Relaxed structures: In4Ga4As7Sb

One point defect at a time was put into In4Ga4As7Sb: Ga vacancy (site 4 of 4); As vacancy (site 3 of 5). The perfect cell has 32 atoms. Its lattice was held, and the atoms relaxed.

A neutral As vacancy (site 3 of 5) in In4Ga4As7Sb (Amm2), 32-atom cell, relaxed in PBEsol (GPAW):
{"group": "Imm2", "cell": {"a": 8.387, "b": 8.401, "c": 23.775}, "sites": [["As", "2a", 0, 0, 0.1892], ["As", "2a", 0, 0, 0.6849], ["As", "2a", 0, 0, 0.9406], ["As", "2b", 0, 0.5, 0.1934], ["As", "2b", 0, 0.5, 0.9478], ["As", "8e", 0.2436, 0.256, 0.8037], ["As", "8e", 0.2495, 0.2622, 0.563], ["Ga", "4d", 0, 0.2402, 0.0034], ["Ga", "4d", 0, 0.2422, 0.7436], ["Ga", "4d", 0, 0.244, 0.2484], ["Ga", "4d", 0, 0.2506, 0.5059], ["In", "4c", 0.2057, 0.5, 0.6381], ["In", "4c", 0.2321, 0.5, 0.8734], ["In", "4c", 0.2363, 0, 0.8684], ["In", "4c", 0.2413, 0.5, 0.1226], ["Sb", "2a", 0, 0, 0.441], ["Sb", "2b", 0, 0.5, 0.4391]]}
